Relaxed structures: TaW2

In TaW2, one W atom in 18 was replaced by Ti, V or Mo. All runs used one cell of 27 atoms, in which the atoms and the lattice relaxed.

TaW2 (I4/mmm), relaxed in HSE06:
{"group": "I4/mmm", "cell": {"a": 3.192, "c": 9.663}, "sites": [["Ta", "2a", 0, 0, 0], ["W", "4e", 0, 0, 0.3289]]}

TaW2 (I4/mmm), relaxed in HISS:
{"group": "I4/mmm", "cell": {"a": 3.184, "c": 9.672}, "sites": [["Ta", "2a", 0, 0, 0], ["W", "4e", 0, 0, 0.3282]]}

Ti substituting for W in TaW2 (I4/mmm), 1 in 18, relaxed in r2SCAN:
{"group": "I4mm", "cell": {"a": 9.595, "c": 9.669}, "sites": [["Ta", "2a", 0, 0, 0.669], ["Ta", "8c", 0.1676, 0.1676, 0.1676], ["Ta", "8d", 0, 0.3333, 0.6667], ["Ti", "2a", 0, 0, 0.9922], ["W", "2a", 0, 0, 0.3384], ["W", "8c", 0.1665, 0.1665, 0.4961], ["W", "8c", 0.168, 0.168, 0.8362], ["W", "8d", 0, 0.3328, 0.9957], ["W", "8d", 0, 0.3334, 0.3377]]}

Ti substituting for W in TaW2 (I4/mmm), 1 in 18, relaxed in PBEsol:
{"group": "I4mm", "cell": {"a": 9.548, "c": 9.609}, "sites": [["Ta", "2a", 0, 0, 0.6685], ["Ta", "8c", 0.1674, 0.1674, 0.1674], ["Ta", "8d", 0, 0.3333, 0.6668], ["Ti", "2a", 0, 0, 0.9935], ["W", "2a", 0, 0, 0.3378], ["W", "8c", 0.1665, 0.1665, 0.4965], ["W", "8c", 0.1677, 0.1677, 0.836], ["W", "8d", 0, 0.3329, 0.9961], ["W", "8d", 0, 0.3334, 0.3372]]}

Ti substituting for W in TaW2 (I4/mmm), 1 in 18, relaxed in HSE06:
{"group": "I4mm", "cell": {"a": 9.576, "c": 9.681}, "sites": [["Ta", "2a", 0, 0, 0.6699], ["Ta", "8c", 0.1678, 0.1678, 0.1679], ["Ta", "8d", 0, 0.3332, 0.6666], ["Ti", "2a", 0, 0, 0.9898], ["W", "2a", 0, 0, 0.3395], ["W", "8c", 0.1664, 0.1664, 0.4956], ["W", "8c", 0.1683, 0.1683, 0.8365], ["W", "8d", 0, 0.3326, 0.9951], ["W", "8d", 0, 0.3334, 0.3385]]}

Ti substituting for W in TaW2 (I4/mmm), 1 in 18, relaxed in HISS:
{"group": "I4mm", "cell": {"a": 9.558, "c": 9.684}, "sites": [["Ta", "2a", 0, 0, 0.6705], ["Ta", "8c", 0.1679, 0.1679, 0.1679], ["Ta", "8d", 0, 0.3332, 0.6666], ["Ti", "2a", 0, 0, 0.9884], ["W", "2a", 0, 0, 0.3403], ["W", "8c", 0.1665, 0.1665, 0.4953], ["W", "8c", 0.1685, 0.1685, 0.837], ["W", "8d", 0, 0.3323, 0.9944], ["W", "8d", 0, 0.3333, 0.339]]}

V substituting for W in TaW2 (I4/mmm), 1 in 18, relaxed in r2SCAN:
{"group": "I4mm", "cell": {"a": 9.576, "c": 9.646}, "sites": [["Ta", "2a", 0, 0, 0.668], ["Ta", "8c", 0.166, 0.166, 0.166], ["Ta", "8d", 0, 0.3332, 0.6669], ["V", "2a", 0, 0, 0.9935], ["W", "2a", 0, 0, 0.3374], ["W", "8c", 0.1661, 0.1661, 0.8379], ["W", "8c", 0.1667, 0.1667, 0.4962], ["W", "8d", 0, 0.3326, 0.996], ["W", "8d", 0, 0.3332, 0.3373]]}

V substituting for W in TaW2 (I4/mmm), 1 in 18, relaxed in PBEsol:
{"group": "I4mm", "cell": {"a": 9.532, "c": 9.586}, "sites": [["Ta", "2a", 0, 0, 0.6679], ["Ta", "8c", 0.1659, 0.1659, 0.166], ["Ta", "8d", 0, 0.3332, 0.6669], ["V", "2a", 0, 0, 0.9944], ["W", "2a", 0, 0, 0.3367], ["W", "8c", 0.166, 0.166, 0.8376], ["W", "8c", 0.1667, 0.1667, 0.4966], ["W", "8d", 0, 0.3327, 0.9965], ["W", "8d", 0, 0.3332, 0.3368]]}

V substituting for W in TaW2 (I4/mmm), 1 in 18, relaxed in HSE06:
{"group": "I4mm", "cell": {"a": 9.555, "c": 9.66}, "sites": [["Ta", "2a", 0, 0, 0.668], ["Ta", "8c", 0.1658, 0.1658, 0.1659], ["Ta", "8d", 0, 0.333, 0.6669], ["V", "2a", 0, 0, 0.992], ["W", "2a", 0, 0, 0.3384], ["W", "8c", 0.1659, 0.1659, 0.8388], ["W", "8c", 0.1668, 0.1668, 0.4954], ["W", "8d", 0, 0.3328, 0.9954], ["W", "8d", 0, 0.3332, 0.338]]}

V substituting for W in TaW2 (I4/mmm), 1 in 18, relaxed in HISS:
{"group": "I4mm", "cell": {"a": 9.528, "c": 9.678}, "sites": [["Ta", "2a", 0, 0, 0.6677], ["Ta", "8c", 0.1655, 0.1655, 0.1657], ["Ta", "8d", 0, 0.333, 0.667], ["V", "2a", 0, 0, 0.9913], ["W", "2a", 0, 0, 0.3392], ["W", "8c", 0.1658, 0.1658, 0.8395], ["W", "8c", 0.1668, 0.1668, 0.4949], ["W", "8d", 0, 0.3328, 0.9948], ["W", "8d", 0, 0.3331, 0.3385]]}

Mo substituting for W in TaW2 (I4/mmm), 1 in 18, relaxed in r2SCAN:
{"group": "I4mm", "cell": {"a": 9.592, "c": 9.657}, "sites": [["Mo", "2a", 0, 0, 0.997], ["Ta", "2a", 0, 0, 0.6665], ["Ta", "8c", 0.1664, 0.1664, 0.1664], ["Ta", "8d", 0, 0.3332, 0.6668], ["W", "2a", 0, 0, 0.3376], ["W", "8c", 0.1666, 0.1666, 0.8373], ["W", "8c", 0.1668, 0.1668, 0.4962], ["W", "8d", 0, 0.3332, 0.3369], ["W", "8d", 0, 0.3336, 0.9961]]}

Mo substituting for W in TaW2 (I4/mmm), 1 in 18, relaxed in PBEsol:
{"group": "I4mm", "cell": {"a": 9.548, "c": 9.595}, "sites": [["Mo", "2a", 0, 0, 0.9974], ["Ta", "2a", 0, 0, 0.6666], ["Ta", "8c", 0.1664, 0.1664, 0.1664], ["Ta", "8d", 0, 0.3332, 0.6668], ["W", "2a", 0, 0, 0.3371], ["W", "8c", 0.1665, 0.1665, 0.8368], ["W", "8c", 0.1668, 0.1668, 0.4967], ["W", "8d", 0, 0.3332, 0.3365], ["W", "8d", 0, 0.3336, 0.9966]]}

Mo substituting for W in TaW2 (I4/mmm), 1 in 18, relaxed in HSE06:
{"group": "I4mm", "cell": {"a": 9.574, "c": 9.661}, "sites": [["Mo", "2a", 0, 0, 0.9965], ["Ta", "2a", 0, 0, 0.6664], ["Ta", "8c", 0.1663, 0.1663, 0.1662], ["Ta", "8d", 0, 0.3332, 0.6668], ["W", "2a", 0, 0, 0.3383], ["W", "8c", 0.1664, 0.1664, 0.838], ["W", "8c", 0.1668, 0.1668, 0.4956], ["W", "8d", 0, 0.3332, 0.3375], ["W", "8d", 0, 0.3337, 0.9955]]}

Mo substituting for W in TaW2 (I4/mmm), 1 in 18, relaxed in HISS:
{"group": "I4mm", "cell": {"a": 9.551, "c": 9.669}, "sites": [["Mo", "2a", 0, 0, 0.9959], ["Ta", "2a", 0, 0, 0.6661], ["Ta", "8c", 0.1662, 0.1662, 0.1661], ["Ta", "8d", 0, 0.3331, 0.6669], ["W", "2a", 0, 0, 0.339], ["W", "8c", 0.1663, 0.1663, 0.8389], ["W", "8c", 0.1668, 0.1668, 0.4949], ["W", "8d", 0, 0.3331, 0.3382], ["W", "8d", 0, 0.3338, 0.9948]]}
